Relaxed structures: NbRhPt3

Films of NbRhPt3 with (001) faces were cut to different thicknesses. Each has the bulk's composition, and bare surfaces. Indices refer to the conventional cell of the ordered crystal (Cmcm). On the tetragonal axes of the simpler crystal in which Nb and Rh aren't told apart, (001) is of the type {110}. The in-plane lattice was held at the bulk's, and all atoms relaxed.

NbRhPt3 (Cmcm), relaxed in PBEsol:
{"group": "Cmcm", "cell": {"a": 3.897, "b": 19.894, "c": 3.871}, "sites": [["Nb", "4c", 0, 0.1511, 0.75], ["Pt", "4c", 0, 0.0544, 0.25], ["Pt", "4c", 0, 0.2502, 0.25], ["Pt", "4c", 0, 0.449, 0.25], ["Rh", "4c", 0, 0.3531, 0.75]]}

The (001) surface of NbRhPt3 (Cmcm), 3.9 Å film, relaxed in r2SCAN:
10
Lattice="10.2052 0.0029 0 -0.7537 3.8462 0 0 0 14.9351" pbc="T T F"
Pt 0.664 2.127 6.54
Pt 4.487 2.876 6.545
Pt 8.506 3.664 6.464
Rh 6.9 1.352 6.553
Nb 2.868 0.562 6.811
Nb 6.583 3.287 8.124
Pt 4.964 0.973 8.39
Pt 8.788 1.722 8.395
Rh 2.551 2.497 8.382
Pt 0.945 0.185 8.471

The (001) surface of NbRhPt3 (Cmcm), 3.9 Å film, relaxed in PBEsol:
10
Lattice="10.1369 0.0012 0 -0.7493 3.8238 0 0 0 14.9351" pbc="T T F"
Pt 0.637 2.11 6.535
Pt 8.435 3.638 6.491
Rh 6.853 1.343 6.594
Pt 4.49 2.865 6.557
Nb 2.851 0.559 6.758
Nb 6.536 3.266 8.177
Rh 2.535 2.482 8.341
Pt 0.953 0.187 8.444
Pt 4.898 0.96 8.378
Pt 8.751 1.715 8.4

The (001) surface of NbRhPt3 (Cmcm), 5.8 Å film, relaxed in r2SCAN:
15
Lattice="10.2052 0.0029 0 -0.7537 3.8462 0 0 0 16.8702" pbc="T T F"
Pt 0.694 2.133 6.506
Nb 2.923 0.573 6.556
Rh 6.884 1.349 6.609
Pt 4.477 2.874 6.58
Pt 8.487 3.66 6.559
Pt 1.093 0.214 8.435
Pt 4.804 0.941 8.435
Pt 8.816 1.728 8.435
Rh 2.516 2.49 8.435
Nb 6.543 3.279 8.435
Nb 2.923 0.573 10.314
Rh 6.884 1.349 10.262
Pt 4.477 2.874 10.29
Pt 8.487 3.66 10.311
Pt 0.694 2.133 10.364

The (001) surface of NbRhPt3 (Cmcm), 5.8 Å film, relaxed in PBEsol:
15
Lattice="10.1369 0.0012 0 -0.7493 3.8238 0 0 0 16.8702" pbc="T T F"
Pt 0.664 2.115 6.536
Nb 2.911 0.57 6.558
Rh 6.84 1.34 6.607
Pt 4.459 2.859 6.59
Pt 8.433 3.638 6.568
Pt 1.086 0.213 8.435
Pt 4.782 0.937 8.435
Pt 8.75 1.715 8.435
Rh 2.503 2.476 8.435
Nb 6.493 3.258 8.435
Nb 2.911 0.57 10.312
Rh 6.84 1.34 10.263
Pt 0.664 2.115 10.334
Pt 4.459 2.859 10.28
Pt 8.433 3.638 10.302

The (001) surface of NbRhPt3 (Cmcm), 7.7 Å film, relaxed in r2SCAN:
20
Lattice="10.2052 0.0029 0 -0.7537 3.8462 0 0 0 18.8053" pbc="T T F"
Rh 6.916 1.355 6.532
Pt 4.48 2.875 6.537
Pt 8.525 3.668 6.532
Nb 2.941 0.576 6.623
Pt 0.661 2.127 6.555
Nb 6.502 3.271 8.23
Rh 2.554 2.497 8.345
Pt 8.807 1.726 8.424
Pt 1.103 0.216 8.489
Pt 4.871 0.955 8.466
Pt 4.58 2.895 10.339
Pt 8.348 3.633 10.316
Pt 0.644 2.123 10.381
Rh 6.898 1.352 10.46
Nb 2.95 0.578 10.575
Nb 6.51 3.273 12.182
Pt 0.926 0.182 12.273
Pt 4.971 0.974 12.268
Pt 8.79 1.723 12.251
Rh 2.536 2.494 12.274

The (001) surface of NbRhPt3 (Cmcm), 7.7 Å film, relaxed in PBEsol:
20
Lattice="10.1369 0.0012 0 -0.7493 3.8238 0 0 0 18.8053" pbc="T T F"
Pt 8.461 3.643 6.547
Nb 2.921 0.572 6.621
Rh 6.868 1.346 6.552
Pt 0.645 2.112 6.573
Pt 4.46 2.859 6.561
Nb 6.459 3.251 8.261
Pt 8.75 1.715 8.432
Rh 2.533 2.482 8.357
Pt 1.084 0.212 8.483
Pt 4.837 0.948 8.466
Pt 4.551 2.877 10.339
Pt 8.303 3.613 10.322
Rh 6.855 1.343 10.449
Pt 0.637 2.11 10.373
Nb 2.928 0.574 10.544
Pt 4.928 0.966 12.244
Pt 8.743 1.713 12.232
Nb 6.466 3.253 12.184
Pt 0.927 0.182 12.258
Rh 2.519 2.479 12.254
